Relaxed structures: Cd5ZnSe5Te

In Cd5ZnSe5Te, one Se atom in 15 (site 2 of 3) was replaced by Cl or As. All runs used one cell of 36 atoms, in which the atoms and the lattice relaxed.

Cd5ZnSe5Te (P3), relaxed in r2SCAN+D3(BJ)-ATM:
{"group": "P3", "cell": {"a": 7.464, "c": 7.044}, "sites": [["Cd", "1b", "1/3", "2/3", 0.9787], ["Cd", "1c", "2/3", "1/3", 0.0015], ["Cd", "3d", 0.3261, 0.3099, 0.5072], ["Se", "1a", 0, 0, 0.3491], ["Se", "1c", "2/3", "1/3", 0.3779], ["Se", "3d", 0.3149, 0.3098, 0.8827], ["Te", "1b", "1/3", "2/3", 0.3782], ["Zn", "1a", 0, 0, 0.9998]]}

Cl substituting for Se (site 2 of 3) in Cd5ZnSe5Te (P3), 1 in 15, relaxed in r2SCAN:
{"group": "R3", "cell": {"a": 13.061, "c": 21.249}, "sites": [["Cd", "9b", 0.0017, 0.3343, 0.3335], ["Cd", "9b", 0.0017, 0.668, 0.3417], ["Cd", "9b", 0.0967, 0.2105, 0.4957], ["Cd", "9b", 0.1004, 0.2149, 0.1659], ["Cd", "9b", 0.1029, 0.2213, 0.8283], ["Cl", "3a", 0, 0, 0.8773], ["Se", "3a", 0, 0, 0.2148], ["Se", "3a", 0, 0, 0.5492], ["Se", "9b", 0.0019, 0.3333, 0.5406], ["Se", "9b", 0.1008, 0.2073, 0.3708], ["Se", "9b", 0.1009, 0.2066, 0.7046], ["Se", "9b", 0.103, 0.2111, 0.0394], ["Te", "9b", 0.0033, 0.6696, 0.541], ["Zn", "3a", 0, 0, 0.0213], ["Zn", "3a", 0, 0, 0.3317], ["Zn", "3a", 0, 0, 0.6658]]}

Cl substituting for Se (site 2 of 3) in Cd5ZnSe5Te (P3), 1 in 15, relaxed in PBEsol:
{"group": "R3", "cell": {"a": 12.947, "c": 21.03}, "sites": [["Cd", "9b", 0.0018, 0.6679, 0.3419], ["Cd", "9b", 0.0018, 0.3343, 0.3338], ["Cd", "9b", 0.0968, 0.2107, 0.4958], ["Cd", "9b", 0.1, 0.2143, 0.1649], ["Cd", "9b", 0.1035, 0.2216, 0.8293], ["Cl", "3a", 0, 0, 0.8809], ["Se", "3a", 0, 0, 0.2144], ["Se", "3a", 0, 0, 0.5493], ["Se", "9b", 0.0005, 0.3353, 0.2074], ["Se", "9b", 0.1012, 0.207, 0.7052], ["Se", "9b", 0.1012, 0.2076, 0.3709], ["Se", "9b", 0.1032, 0.2113, 0.0386], ["Te", "9b", 0.0007, 0.6642, 0.2079], ["Zn", "3a", 0, 0, 0.0151], ["Zn", "3a", 0, 0, 0.3317], ["Zn", "3a", 0, 0, 0.6662]]}

Cl substituting for Se (site 2 of 3) in Cd5ZnSe5Te (P3), 1 in 15, relaxed in r2SCAN+D3(BJ)-ATM:
{"group": "R3", "cell": {"a": 13.004, "c": 21.111}, "sites": [["Cd", "9b", 0.0018, 0.6678, 0.3422], ["Cd", "9b", 0.0019, 0.3343, 0.3338], ["Cd", "9b", 0.0964, 0.2103, 0.4957], ["Cd", "9b", 0.1001, 0.2143, 0.1648], ["Cd", "9b", 0.1029, 0.2211, 0.8294], ["Cl", "3a", 0, 0, 0.8817], ["Se", "3a", 0, 0, 0.2145], ["Se", "3a", 0, 0, 0.5496], ["Se", "9b", 0.0006, 0.3352, 0.2073], ["Se", "9b", 0.1007, 0.2063, 0.7053], ["Se", "9b", 0.1009, 0.2071, 0.3707], ["Se", "9b", 0.1026, 0.2104, 0.0383], ["Te", "9b", 0.0003, 0.6638, 0.2078], ["Zn", "3a", 0, 0, 0.0151], ["Zn", "3a", 0, 0, 0.3315], ["Zn", "3a", 0, 0, 0.6663]]}

As substituting for Se (site 2 of 3) in Cd5ZnSe5Te (P3), 1 in 15, spin-polarized, relaxed in r2SCAN:
{"group": "R3", "cell": {"a": 12.938, "c": 21.339}, "sites": [["As", "3a", 0, 0, 0.8853], ["Cd", "9b", 0.0004, 0.6659, 0.6734], ["Cd", "9b", 0.0005, 0.3349, 0.6657], ["Cd", "9b", 0.0928, 0.2049, 0.8293], ["Cd", "9b", 0.0981, 0.2117, 0.1646], ["Cd", "9b", 0.0991, 0.2132, 0.4978], ["Se", "3a", 0, 0, 0.2183], ["Se", "3a", 0, 0, 0.5498], ["Se", "9b", 0.0001, 0.3343, 0.5407], ["Se", "9b", 0.1016, 0.2081, 0.0407], ["Se", "9b", 0.1019, 0.2088, 0.3731], ["Se", "9b", 0.1019, 0.209, 0.7047], ["Te", "9b", 0.0012, 0.665, 0.5408], ["Zn", "3a", 0, 0, 0.3345], ["Zn", "3a", 0, 0, 0.6659], ["Zn", "3a", 0, 0, 0.9981]]}

As substituting for Se (site 2 of 3) in Cd5ZnSe5Te (P3), 1 in 15, spin-polarized, relaxed in PBEsol:
{"group": "R3", "cell": {"a": 12.823, "c": 21.162}, "sites": [["As", "3a", 0, 0, 0.8849], ["Cd", "9b", 0.0003, 0.6658, 0.6733], ["Cd", "9b", 0.0005, 0.3348, 0.6658], ["Cd", "9b", 0.0929, 0.205, 0.8293], ["Cd", "9b", 0.0985, 0.2121, 0.1646], ["Cd", "9b", 0.0994, 0.2136, 0.4979], ["Se", "3a", 0, 0, 0.2181], ["Se", "3a", 0, 0, 0.5496], ["Se", "9b", 0.001, 0.3333, 0.8742], ["Se", "9b", 0.1018, 0.2084, 0.0407], ["Se", "9b", 0.1021, 0.2093, 0.3732], ["Se", "9b", 0.1023, 0.2095, 0.7048], ["Te", "9b", 0.0012, 0.6648, 0.5409], ["Zn", "3a", 0, 0, 0.3345], ["Zn", "3a", 0, 0, 0.666], ["Zn", "3a", 0, 0, 0.998]]}

As substituting for Se (site 2 of 3) in Cd5ZnSe5Te (P3), 1 in 15, spin-polarized, relaxed in r2SCAN+D3(BJ)-ATM:
{"group": "R3", "cell": {"a": 12.876, "c": 21.257}, "sites": [["As", "3a", 0, 0, 0.8855], ["Cd", "9b", 0.0004, 0.6658, 0.6735], ["Cd", "9b", 0.0005, 0.335, 0.6657], ["Cd", "9b", 0.0926, 0.2047, 0.8291], ["Cd", "9b", 0.0981, 0.2117, 0.1646], ["Cd", "9b", 0.0991, 0.2133, 0.4978], ["Se", "3a", 0, 0, 0.2185], ["Se", "3a", 0, 0, 0.5498], ["Se", "9b", 0.0001, 0.3344, 0.5408], ["Se", "9b", 0.1015, 0.208, 0.0408], ["Se", "9b", 0.1018, 0.2088, 0.3731], ["Se", "9b", 0.1019, 0.209, 0.7046], ["Te", "9b", 0.0013, 0.6648, 0.5409], ["Zn", "3a", 0, 0, 0.3345], ["Zn", "3a", 0, 0, 0.6658], ["Zn", "3a", 0, 0, 0.9981]]}
